Relaxed structures: MgCuBi

Biaxial strain was applied to MgCuBi in the (110) plane. Positive strain is tensile. The atoms and the rest of the lattice relaxed, so that the only stress is the imposed one.

MgCuBi (F-43m), +0.75% biaxial strain in the (110) plane, relaxed in PBEsol:
{"group": "Imm2", "cell": {"a": 4.453, "b": 4.514, "c": 6.383}, "sites": [["Bi", "2a", 0, 0, 0.4989], ["Cu", "2b", 0, 0.5, 0.25], ["Mg", "2a", 0, 0, 0.0011]]}

MgCuBi (F-43m), +1.5% biaxial strain in the (110) plane, relaxed in PBEsol:
{"group": "Imm2", "cell": {"a": 4.427, "b": 4.547, "c": 6.431}, "sites": [["Bi", "2a", 0, 0, 0.4977], ["Cu", "2b", 0, 0.5, 0.25], ["Mg", "2a", 0, 0, 0.0023]]}

MgCuBi (F-43m), +2.25% biaxial strain in the (110) plane, relaxed in PBEsol:
{"group": "Imm2", "cell": {"a": 4.402, "b": 4.581, "c": 6.478}, "sites": [["Bi", "2a", 0, 0, 0.4967], ["Cu", "2b", 0, 0.5, 0.2499], ["Mg", "2a", 0, 0, 0.0035]]}

MgCuBi (F-43m), +2.25% biaxial strain in the (110) plane, other dimensions held, relaxed in PBEsol:
{"group": "Imm2", "cell": {"a": 4.48, "b": 4.581, "c": 6.478}, "sites": [["Bi", "2a", 0, 0, 0.4983], ["Cu", "2b", 0, 0.5, 0.2499], ["Mg", "2a", 0, 0, 0.0018]]}
